Relaxed structures: Ca4P2O

In Ca4P2O, every P atom was replaced by As or Sb. Each began in the structure of Ca4P2O, and the atoms and the lattice relaxed within its symmetry.

Ca4P2O (I4/mmm), relaxed in PBEsol (Quantum ESPRESSO):
{"group": "I4/mmm", "cell": {"a": 4.448, "c": 14.902}, "sites": [["Ca", "4c", 0, 0.5, 0], ["Ca", "4e", 0, 0, 0.1732], ["O", "2a", 0, 0, 0], ["P", "4e", 0, 0, 0.364]]}

Ca4As2O (I4/mmm), held on the lattice of Ca4P2O, relaxed in PBEsol (Quantum ESPRESSO):
{"group": "I4/mmm", "cell": {"a": 4.448, "c": 14.902}, "sites": [["As", "4e", 0, 0, 0.3627], ["Ca", "4c", 0, 0.5, 0], ["Ca", "4e", 0, 0, 0.1709], ["O", "2a", 0, 0, 0]]}
